Relaxed structures: MgZnO2

In MgZnO2, one Zn atom in 9 (site 2 of 3) was replaced by Al, Ga or Sn. All runs used one cell of 36 atoms, in which the atoms and the lattice relaxed.

Al substituting for Zn (site 2 of 3) in MgZnO2 (P3m1), 1 in 9, relaxed in PBE (VASP):
{"group": "P31m", "cell": {"a": 5.711, "c": 15.637}, "sites": [["Al", "1a", 0, 0, 0.5002], ["Mg", "1a", 0, 0, 0.1657], ["Mg", "2b", "1/3", "2/3", 0.1682], ["Mg", "3c", 0, 0.3303, 0.6701], ["Mg", "3c", 0, 0.3346, 0.0012], ["O", "1a", 0, 0, 0.0387], ["O", "1a", 0, 0, 0.3844], ["O", "1a", 0, 0, 0.7054], ["O", "2b", "1/3", "2/3", 0.0406], ["O", "2b", "1/3", "2/3", 0.3729], ["O", "2b", "1/3", "2/3", 0.7008], ["O", "3c", 0, 0.3008, 0.539], ["O", "3c", 0, 0.3307, 0.2043], ["O", "3c", 0, 0.3352, 0.8728], ["Zn", "1a", 0, 0, 0.8348], ["Zn", "2b", "1/3", "2/3", 0.5002], ["Zn", "2b", "1/3", "2/3", 0.8321], ["Zn", "3c", 0, 0.3331, 0.3323]]}

Ga substituting for Zn (site 2 of 3) in MgZnO2 (P3m1), 1 in 9, relaxed in PBE (VASP):
{"group": "P31m", "cell": {"a": 5.723, "c": 15.692}, "sites": [["Ga", "1a", 0, 0, 0.4999], ["Mg", "1a", 0, 0, 0.8342], ["Mg", "2b", "1/3", "2/3", 0.833], ["Mg", "3c", 0, 0.6661, 0.9987], ["Mg", "3c", 0, 0.6678, 0.3282], ["O", "1a", 0, 0, 0.2946], ["O", "1a", 0, 0, 0.6218], ["O", "1a", 0, 0, 0.961], ["O", "2b", "1/3", "2/3", 0.2964], ["O", "2b", "1/3", "2/3", 0.628], ["O", "2b", "1/3", "2/3", 0.96], ["O", "3c", 0, 0.6659, 0.1265], ["O", "3c", 0, 0.6681, 0.7969], ["O", "3c", 0, 0.6835, 0.459], ["Zn", "1a", 0, 0, 0.1653], ["Zn", "2b", "1/3", "2/3", 0.1663], ["Zn", "2b", "1/3", "2/3", 0.5006], ["Zn", "3c", 0, 0.6642, 0.6693]]}

Sn substituting for Zn (site 2 of 3) in MgZnO2 (P3m1), 1 in 9, relaxed in PBE (VASP):
{"group": "P31m", "cell": {"a": 5.75, "c": 15.811}, "sites": [["Mg", "1a", 0, 0, 0.8227], ["Mg", "2b", "1/3", "2/3", 0.8396], ["Mg", "3c", 0, 0.6627, 0.3218], ["Mg", "3c", 0, 0.6718, 0.9965], ["O", "1a", 0, 0, 0.293], ["O", "1a", 0, 0, 0.6709], ["O", "1a", 0, 0, 0.9551], ["O", "2b", "1/3", "2/3", 0.2878], ["O", "2b", "1/3", "2/3", 0.6266], ["O", "2b", "1/3", "2/3", 0.9648], ["O", "3c", 0, 0.6513, 0.45], ["O", "3c", 0, 0.6521, 0.8028], ["O", "3c", 0, 0.6701, 0.124], ["Sn", "1a", 0, 0, 0.5087], ["Zn", "1a", 0, 0, 0.1643], ["Zn", "2b", "1/3", "2/3", 0.1598], ["Zn", "2b", "1/3", "2/3", 0.4982], ["Zn", "3c", 0, 0.6535, 0.676]]}
